Orthorhombic Li3AgAuBr5 from first principles

This crystal was modelled from Li3Ag2F5 (Immm; itself made from LiF by substitution) by replacing 50% of the Ag by Au in an ordered pattern, then replacing F by Br.

How was it computed?
We optimised the atoms and lattice with plane-wave PBE+D3(BJ) in our DFT code, keeping the symmetry. We then ran the hybrid HSE06 (our DFT code) and LDA (VASP) on the result.

Computing times, on virtual CPUs of a shared Intel Xeon (Granite Rapids) server
Method | k-points | One run
PBE+D3(BJ) (our DFT code) | 7×7×7 | 4.3 min on 1 CPU
LDA (VASP) | 7×7×7 | not given
r2SCAN+SOC (our DFT code) | 7×7×7 | 14 min on 2 CPUs
HSE06 (our DFT code) | 4×4×4 | 3.9 min on 4 CPUs
One run is the wall time to compute the 10-atom cell from scratch, at fixed geometry with those k-points, plus any analysis of its bands, orbitals and charges, which differs between methods.

A machine-learned potential finds that this structure, once disturbed, distorts and gains at least 19 meV per atom. The formation energy's elemental references include the Br2 molecule.

Where are the atoms?
{"space_group": "Imm2 (No. 44)", "abc_angstrom": [3.914, 5.441, 20.122], "angles": [90, 90, 90], "sites": [["Li", "2a", 0, 0, 0.0927], ["Li", "2a", 0, 0, 0.9062], ["Li", "2a", 0, 0, 0.4988], ["Br", "2b", 0.5, 0, 0.4083], ["Br", "2b", 0.5, 0, 0.1928], ["Br", "2b", 0.5, 0, 0.0006], ["Br", "2b", 0, 0.5, 0.3105], ["Br", "2b", 0, 0.5, 0.0905], ["Au", "2a", 0, 0, 0.6977], ["Ag", "2a", 0, 0, 0.302]]}

What does the calculation predict?
Band gap (eV): PBE+D3(BJ) gives 0.92, HSE06 gives 2.01, LDA gives 0.78
Formation energy (eV/atom): PBE+D3(BJ) gives −1.099
Volume per atom (Å³): PBE+D3(BJ) gives 21.42
Harmonic-mean electron mass (m_e): PBE+D3(BJ) gives 0.402

In PBE+D3(BJ) the gap is indirect; the valence edge is mainly Br p and Au d. Local-orbital vdW-DF2 in the program SIESTA disagrees on the volume per atom, giving 25.06 Å³.

What is known of its stability?
At 0 K, PBE+D3(BJ) finds a vibration that is very soft or unstable.